Orthorhombic SrMgCl4 from first principles

SrMgCl4 was derived from SrMgF4 (Cmc21) by replacing F by Cl.

Method
PBE: plane-wave DFT (our DFT code), gave the structure
HSE06@PBE: hybrid DFT (GPAW), at the PBE geometry
SevenNet-0: machine-learned potential, relaxed for itself
r2SCAN+D4: meta-GGA DFT (our DFT code), at the PBE geometry

Computing times, on virtual CPUs of a shared Intel Xeon (Granite Rapids) server
Method | k-points | One run
PBE (our DFT code) | 5×5×4 | 69 s on 1 CPU
r2SCAN+D4 (our DFT code) | 5×5×4 | 88 s on 1 CPU
HSE06@PBE (GPAW) | 3×3×2 | not given
SevenNet-0 | n/a | under 1 s on 1 CPU
One run is the wall time to compute the 12-atom cell from scratch, at fixed geometry with those k-points, plus any analysis of its bands, orbitals and charges, which differs between methods.

A machine-learned potential finds that this structure, once disturbed, distorts and gains at least 17 meV per atom.

Structure
The crystal is orthorhombic (Cmc21). Its primitive cell in extended XYZ format, in Å:
12
Lattice="2.4582 -9.2666 0 2.4582 9.2666 0 0 0 6.8645" pbc="T T T"
Cl 2.458 -6.281 2.045
Cl 2.458 6.281 5.477
Cl 2.458 8.631 3.029
Cl 2.458 -8.631 6.461
Cl 2.458 -5.437 5.459
Cl 2.458 5.437 2.026
Cl 2.458 1.725 4.298
Cl 2.458 -1.725 0.866
Mg 2.458 -7.673 4.09
Mg 2.458 7.673 0.658
Sr 2.458 3.016 0.183
Sr 2.458 -3.016 3.615

Mg has 6 Cl at 2.47 to 2.62 Å.

Properties
Property | Method and value
Band gap (eV) | PBE gives 4.90, HSE06@PBE gives 6.23, r2SCAN+D4 gives 5.63
Formation energy (eV/atom) | PBE gives −2.155, SevenNet-0 gives −2.188
Volume per atom (Å³) | PBE gives 26.06, SevenNet-0 gives 25.94
Harmonic-mean electron mass (m_e) | PBE gives 0.392, r2SCAN+D4 gives 0.422
Mean electronic permittivity | PBE gives 2.93, r2SCAN+D4 gives 2.78
Highest TO phonon at Γ (cm⁻¹) | PBE gives 301, SevenNet-0 gives 293

In PBE the gap is nearly direct.

Stability
At 0 K, PBE finds it unstable against strain.